Relaxed structures: Sr3HfAl2O9

One point defect at a time was put into Sr3HfAl2O9: O vacancy (next to 1 Al and 1 Hf); Sr vacancy (site 1 of 2); Sr vacancy (site 2 of 2). The perfect cell has 45 atoms. Its lattice was held, and the atoms relaxed.

A neutral O vacancy (next to 1 Al and 1 Hf) in Sr3HfAl2O9 (P-3m1), 45-atom cell, relaxed in r2SCAN:
44
Lattice="-2.7554 4.7726 6.7841 -2.7554 -4.7726 6.7841 5.5109 0 6.7841" pbc="T T T"
Hf 0.008 0.035 3.399
O -1.441 -0.817 4.582
O 1.488 -0.772 4.58
O -0.089 1.768 4.556
O -1.416 2.511 6.653
O 1.335 -2.391 6.761
O -1.389 -2.324 6.79
Sr 0.014 -0.016 6.796
O 2.755 -0.021 6.79
Sr 5.451 0.013 6.832
Al -0.042 -3.167 7.821
Al -2.763 1.592 7.878
Al 2.776 1.586 7.91
O -1.326 -3.944 8.941
Sr -2.728 -1.59 8.887
O 4.096 0.766 8.937
O -1.352 0.87 8.877
O 0.006 -1.676 8.987
Sr 2.748 -1.545 8.961
O 1.458 0.808 9.023
O -2.724 3.113 8.992
Sr -0.047 3.148 8.978
Hf -0.033 -0.013 10.165
O -1.623 -0.762 11.312
Sr 0.011 -3.187 11.444
O 2.827 -3.208 11.415
O 1.375 -0.885 11.401
Sr 2.694 1.516 11.379
O -0.007 1.646 11.389
Sr -2.74 1.694 11.363
O 1.468 3.892 11.446
Al 2.757 -1.606 12.475
Al 0.018 3.174 12.5
Al -2.614 -1.654 12.609
O -2.868 0.007 13.44
Sr 0.033 0.016 13.539
O -1.311 -2.366 13.625
O 1.399 -2.395 13.586
O 2.739 0.038 13.553
O 1.321 2.339 13.652
O -1.451 0.768 15.681
O 0.129 -1.702 15.901
O 1.52 0.744 15.891
Hf -0.12 0.056 16.851

A neutral Sr vacancy (site 1 of 2) in Sr3HfAl2O9 (P-3m1), 45-atom cell, relaxed in r2SCAN:
{"group": "R-3", "cell": {"a": 9.545, "c": 20.352}, "sites": [["Al", "18f", 0.0005, 0.3314, 0.9469], ["Hf", "3b", 0, 0, 0.5], ["Hf", "6c", 0, 0, 0.1631], ["O", "9e", 0, 0.5, 0], ["O", "18f", 0.0008, 0.1807, 0.8893], ["O", "18f", 0.0022, 0.1728, 0.2266], ["O", "18f", 0.0032, 0.8284, 0.4403], ["O", "18f", 0.0072, 0.5033, 0.3333], ["Sr", "6c", 0, 0, 0.3323], ["Sr", "18f", 0.0006, 0.6708, 0.8944]]}

A neutral Sr vacancy (site 1 of 2) in Sr3HfAl2O9 (P-3m1), 45-atom cell, relaxed in PBEsol:
{"group": "R-3", "cell": {"a": 9.52, "c": 20.307}, "sites": [["Al", "18f", 0.0006, 0.3316, 0.9471], ["Hf", "3b", 0, 0, 0.5], ["Hf", "6c", 0, 0, 0.1634], ["O", "9e", 0, 0.5, 0], ["O", "18f", 0.001, 0.181, 0.889], ["O", "18f", 0.0025, 0.1726, 0.2268], ["O", "18f", 0.0037, 0.8287, 0.4403], ["O", "18f", 0.0078, 0.5036, 0.3333], ["Sr", "6c", 0, 0, 0.3324], ["Sr", "18f", 0.0008, 0.6708, 0.8945]]}

A neutral Sr vacancy (site 2 of 2) in Sr3HfAl2O9 (P-3m1), 45-atom cell, relaxed in r2SCAN:
{"group": "R3", "cell": {"a": 9.545, "c": 20.352}, "sites": [["Al", "3a", 0, 0, 0.2807], ["Al", "3a", 0, 0, 0.6125], ["Al", "3a", 0, 0, 0.9486], ["Al", "9b", 0.0002, 0.3334, 0.3868], ["Hf", "9b", 0.0103, 0.6674, 0.8322], ["O", "9b", 0.0002, 0.1719, 0.9974], ["O", "9b", 0.0015, 0.8402, 0.5585], ["O", "9b", 0.0026, 0.1674, 0.3346], ["O", "9b", 0.0104, 0.4955, 0.4404], ["O", "9b", 0.1598, 0.1596, 0.8923], ["O", "9b", 0.1619, 0.3426, 0.1074], ["O", "9b", 0.1637, 0.1623, 0.2307], ["O", "9b", 0.1642, 0.3342, 0.4404], ["O", "9b", 0.1675, 0.0026, 0.6658], ["Sr", "3a", 0, 0, 0.4424], ["Sr", "3a", 0, 0, 0.7751], ["Sr", "9b", 0.0016, 0.3348, 0.2237], ["Sr", "9b", 0.0073, 0.6674, 0.6677]]}

A neutral Sr vacancy (site 2 of 2) in Sr3HfAl2O9 (P-3m1), 45-atom cell, relaxed in PBEsol:
{"group": "R3", "cell": {"a": 9.52, "c": 20.307}, "sites": [["Al", "3a", 0, 0, 0.281], ["Al", "3a", 0, 0, 0.6126], ["Al", "3a", 0, 0, 0.9488], ["Al", "9b", 0.0004, 0.3335, 0.3866], ["Hf", "9b", 0.0098, 0.6674, 0.8323], ["O", "9b", 0.0003, 0.1724, 0.9971], ["O", "9b", 0.0022, 0.8404, 0.5585], ["O", "9b", 0.0028, 0.1674, 0.3347], ["O", "9b", 0.0109, 0.496, 0.4404], ["O", "9b", 0.16, 0.1594, 0.8922], ["O", "9b", 0.1623, 0.3432, 0.1074], ["O", "9b", 0.1642, 0.1627, 0.2309], ["O", "9b", 0.1643, 0.3343, 0.4404], ["O", "9b", 0.1677, 0.003, 0.6657], ["Sr", "3a", 0, 0, 0.4423], ["Sr", "3a", 0, 0, 0.775], ["Sr", "9b", 0, 0.3318, 0.5572], ["Sr", "9b", 0.0073, 0.6672, 0.6677]]}
